Relaxed structures: HfZrSi3

Biaxial strain was applied to HfZrSi3 in the (001) plane. Positive strain is tensile. Indices refer to the conventional cell of the ordered crystal (Cc). The atoms and the rest of the lattice relaxed, so that the only stress is the imposed one.

HfZrSi3 (Cc), relaxed in PBE (VASP):
{"group": "Cc", "cell": {"a": 5.556, "b": 13.311, "c": 5.245, "beta": 121.79}, "sites": [["Hf", "4a", 0.3103, 0.1764, 0.8601], ["Si", "4a", 0.2518, 0.3742, 0.0032], ["Si", "4a", 0.3018, 0.2401, 0.3583], ["Si", "4a", 0.4385, 0.0081, 0.641], ["Zr", "4a", 0.4476, 0.4248, 0.6374]]}

HfZrSi3 (Cc), -1.2% biaxial strain in the (001) plane, relaxed in r2SCAN (VASP):
{"group": "Cc", "cell": {"a": 5.43, "b": 13.126, "c": 5.241, "beta": 120.65}, "sites": [["Hf", "4a", 0.3071, 0.1771, 0.8551], ["Si", "4a", 0.2491, 0.3742, 0.0084], ["Si", "4a", 0.3105, 0.2395, 0.36], ["Si", "4a", 0.4387, 0.007, 0.6376], ["Zr", "4a", 0.4445, 0.4251, 0.6388]]}

HfZrSi3 (Cc), -1.2% biaxial strain in the (001) plane, relaxed in PBE (VASP):
{"group": "Cc", "cell": {"a": 5.489, "b": 13.152, "c": 5.277, "beta": 120.96}, "sites": [["Hf", "4a", 0.3079, 0.177, 0.8575], ["Si", "4a", 0.2515, 0.3744, 0.0064], ["Si", "4a", 0.3079, 0.2391, 0.361], ["Si", "4a", 0.4377, 0.0081, 0.6373], ["Zr", "4a", 0.4449, 0.4251, 0.6378]]}

HfZrSi3 (Cc), -2.4% biaxial strain in the (001) plane, relaxed in r2SCAN (VASP):
{"group": "Cc", "cell": {"a": 5.365, "b": 12.966, "c": 5.263, "beta": 119.16}, "sites": [["Hf", "4a", 0.3053, 0.1783, 0.8482], ["Si", "4a", 0.2537, 0.3745, 0.0211], ["Si", "4a", 0.3171, 0.2373, 0.3593], ["Si", "4a", 0.4342, 0.0053, 0.6335], ["Zr", "4a", 0.4397, 0.4251, 0.638]]}

HfZrSi3 (Cc), -2.4% biaxial strain in the (001) plane, relaxed in PBE (VASP):
{"group": "Cc", "cell": {"a": 5.422, "b": 12.993, "c": 5.306, "beta": 119.53}, "sites": [["Hf", "4a", 0.3054, 0.1782, 0.8506], ["Si", "4a", 0.2558, 0.3746, 0.0185], ["Si", "4a", 0.316, 0.2368, 0.3609], ["Si", "4a", 0.4331, 0.0064, 0.6329], ["Zr", "4a", 0.4396, 0.4251, 0.6371]]}

HfZrSi3 (Cc), -3.6% biaxial strain in the (001) plane, relaxed in r2SCAN (VASP):
{"group": "Cc", "cell": {"a": 5.301, "b": 12.807, "c": 5.292, "beta": 116.59}, "sites": [["Hf", "4a", 0.303, 0.1802, 0.8368], ["Si", "4a", 0.2598, 0.3751, 0.0424], ["Si", "4a", 0.3234, 0.2333, 0.3557], ["Si", "4a", 0.4286, 0.0017, 0.6269], ["Zr", "4a", 0.4351, 0.4243, 0.6382]]}

HfZrSi3 (Cc), -3.6% biaxial strain in the (001) plane, relaxed in PBE (VASP):
{"group": "Cc", "cell": {"a": 5.357, "b": 12.833, "c": 5.335, "beta": 117.14}, "sites": [["Hf", "4a", 0.3022, 0.1803, 0.8395], ["Si", "4a", 0.2618, 0.3751, 0.0384], ["Si", "4a", 0.3232, 0.233, 0.3579], ["Si", "4a", 0.4279, 0.0029, 0.627], ["Zr", "4a", 0.4348, 0.4243, 0.6372]]}

HfZrSi3 (Cc), -3.6% biaxial strain in the (001) plane, other dimensions held, relaxed in r2SCAN (VASP):
{"group": "Cc", "cell": {"a": 5.298, "b": 12.807, "c": 5.166, "beta": 120.63}, "sites": [["Hf", "4a", 0.3069, 0.1773, 0.856], ["Si", "4a", 0.2437, 0.3745, 0.0037], ["Si", "4a", 0.3091, 0.2401, 0.3616], ["Si", "4a", 0.4426, 0.0082, 0.6372], ["Zr", "4a", 0.4476, 0.4258, 0.6415]]}

HfZrSi3 (Cc), -3.6% biaxial strain in the (001) plane, other dimensions held, relaxed in PBE (VASP):
{"group": "Cc", "cell": {"a": 5.355, "b": 12.833, "c": 5.193, "beta": 120.85}, "sites": [["Hf", "4a", 0.3075, 0.1773, 0.8575], ["Si", "4a", 0.247, 0.3746, 0.0037], ["Si", "4a", 0.3082, 0.2394, 0.3626], ["Si", "4a", 0.4406, 0.0089, 0.6362], ["Zr", "4a", 0.4467, 0.4258, 0.64]]}
